Relaxed structures: InSb

The outermost plane of Sb on both faces of a (100) film of InSb was replaced by P, As or Bi. The film has 10 atoms in its cell. They relaxed, at the in-plane lattice that an earlier step gave it.

A (100) film of InSb, about 14 Å thick, relaxed in PBEsol (VASP):
10
Lattice="3.1656 0 0 0 5.8156 0 0 0 24.6312" pbc="T T F"
Sb 2.359 2.908 6.32
In 2.043 0 6.76
In 2.919 2.908 9.285
Sb 0.656 0 9.451
In 1.493 0 12.316
Sb 2.327 2.908 12.316
Sb 0.656 0 15.18
In 2.919 2.908 15.346
In 2.043 0 17.872
Sb 2.359 2.908 18.311

A (100) film of InSb, about 14 Å thick, with P for the outermost Sb, relaxed in PBEsol (VASP):
10
Lattice="3.1656 0 0 0 5.8156 0 0 0 25.0374" pbc="T T F"
In 1.996 0 7.163
P 1.879 2.908 7.32
In 0.19 2.908 9.523
Sb 0.512 0 9.868
In 1.993 0 12.519
Sb 2.293 2.908 12.519
Sb 0.512 0 15.17
In 0.19 2.908 15.514
P 1.879 2.908 17.717
In 1.996 0 17.874

A (100) film of InSb, about 14 Å thick, with As for the outermost Sb, relaxed in PBEsol (VASP):
10
Lattice="3.1656 0 0 0 5.8156 0 0 0 25.0374" pbc="T T F"
In 2.03 0 7.156
As 1.919 2.908 7.193
In 0.152 2.908 9.563
Sb 0.508 0 9.853
In 2.004 0 12.519
Sb 2.217 2.908 12.519
Sb 0.508 0 15.185
In 0.152 2.908 15.475
As 1.919 2.908 17.845
In 2.03 0 17.881

A (100) film of InSb, about 14 Å thick, with Bi for the outermost Sb, relaxed in PBEsol (VASP):
10
Lattice="3.1656 0 0 0 5.8156 0 0 0 25.0374" pbc="T T F"
Bi 2.443 2.908 6.317
In 1.922 0 6.977
In 2.894 2.908 9.448
Sb 0.638 0 9.672
In 1.622 0 12.519
Sb 2.357 2.908 12.519
Sb 0.638 0 15.365
In 2.894 2.908 15.59
In 1.922 0 18.06
Bi 2.443 2.908 18.721
